Crystal record: PbRuTeO6 (P312)

The starting structure is a calculated one from the Alexandria database (agm005068736).

We optimised the atoms and lattice with plane-wave PBEsol in our DFT code, keeping the symmetry. We then ran r2SCAN (VASP) on the result. For comparison we relaxed it with the machine-learned potential MACE-MPA-0.

Computing times, on virtual CPUs of a shared AMD EPYC server
Method | k-points | One run
PBEsol (our DFT code) | 6×6×5 | 46 s on 1 CPU
r2SCAN (VASP) | 6×6×5 | not given
HSE03 (VASP) | 3×3×3 | not given
HSE06 (VASP) | 3×3×3 | not given
HSE06 (our DFT code) | 3×3×3 | 60 s on 1 CPU
MACE-MPA-0 | n/a | under 1 s on 1 CPU
PBEsol+DMFT (w2dynamics) | 8×8×6 | not given
One run is the wall time to compute the 9-atom cell from scratch, at fixed geometry with those k-points, plus any analysis of its bands, orbitals and charges, which differs between methods. DMFT's k-points and times are for primitive cells, which can have fewer atoms, and one run covers its bands and all the iterations of its loop.

Spin-orbit coupling is left out of the properties listed below, though the crystal holds Pb and Te. Bulk PbRuTeO6 was computed with parallel spins. At its relaxed geometry under PBEsol, the lower of two antiparallel starts ends within 15 meV per magnetic atom, so the true order is left open.

data_PbRuTeO6
_symmetry_space_group_name_H-M 'P312'
_symmetry_Int_Tables_number 149
_cell_length_a 5.263
_cell_length_b 5.263
_cell_length_c 5.306
_cell_angle_alpha 90
_cell_angle_beta 90
_cell_angle_gamma 120
loop_
_atom_site_label
_atom_site_fract_x
_atom_site_fract_y
_atom_site_fract_z
O1 0.0018 0.6238 0.2945
Ru1 0.3333 0.6667 0.5
Te1 0.6667 0.3333 0.5
Pb1 0 0 0

Te has 6 O at 1.99 Å; Ru has 6 O at 1.97 Å; Pb has 6 O at 2.53 Å.

Property | PBEsol | MACE-MPA-0 | r2SCAN
Band gap (eV) | 0.00 | n/a | 0.15
Formation energy (eV/atom) | −1.100 | −1.241 | n/a
Spin moment per atom (μB) | 0.22 | n/a | 0.22
Volume per atom (Å³) | 14.15 | 14.94 | n/a
Bulk modulus (GPa) | 100 | 79 | n/a
Shear modulus (GPa) | 44 | 37 | n/a
Debye temperature from elasticity (K) | 348 | 318 | n/a
Highest TO phonon at Γ (cm⁻¹) | 634 | 570 | n/a

It has no band gap in PBEsol. Dynamical mean-field theory (PBEsol+DMFT in w2dynamics; U = 4.8 eV and J = 0.62 eV on Ru d; a static U of 8 eV on O p and 2 eV on Te p) describes the paramagnet at 600 K. Such results depend on U and J, and some true Mott insulators stay metals. The paramagnet is a bad metal, in which d electrons of Ru scatter too strongly to form quasiparticles, so it has no mass enhancement. It has unscreened d moments of up to 1.6 μB.

At 0 K, PBEsol finds no imaginary vibration at the zone centre.